Monoclinic Hg5SeTe4 from first principles

The starting structure is that of HgTe (F-43m), with 1/5 of the Te replaced by Se in one ordered arrangement.

Structure relaxed by PBEsol in the program Quantum ESPRESSO. Relaxed separately: the machine-learned potential MACE-MPA-0.

Computing times, on virtual CPUs of a shared server
Method | k-points | One run
PBEsol (Quantum ESPRESSO) | 6×6×6 | 2.9 min on 8 CPUs
HSEsol (VASP) | 3×3×3 | not given
MACE-MPA-0 | n/a | under 1 s on 1 CPU
One run is the wall time to compute the 10-atom cell from scratch, at fixed geometry with those k-points, plus any analysis of its bands, orbitals and charges, which differs between methods.

data_Hg5SeTe4
_symmetry_space_group_name_H-M 'Cm'
_symmetry_Int_Tables_number 8
_cell_length_a 15.131
_cell_length_b 4.571
_cell_length_c 11.164
_cell_angle_alpha 90
_cell_angle_beta 119.75
_cell_angle_gamma 90
loop_
_atom_site_label
_atom_site_fract_x
_atom_site_fract_y
_atom_site_fract_z
Se1 0.8025 0 0.4518
Te1 0.3953 0 0.8415
Te2 0.0032 0 0.2529
Te3 0.5973 0 0.6454
Te4 0.2013 0 0.0579
Hg1 0.9964 0 0.9961
Hg2 0.6112 0 0.4014
Hg3 0.1962 0 0.803
Hg4 0.8035 0 0.2131
Hg5 0.3932 0 0.5868

Property | PBEsol | MACE-MPA-0
Formation energy (eV/atom) | −0.133 | −0.193
Volume per atom (Å³) | 33.52 | 35.85
Bulk modulus (GPa) | n/a | 37

It has no band gap in PBEsol.

At 0 K, MACE-MPA-0 finds no imaginary vibration in a supercell of 40 atoms.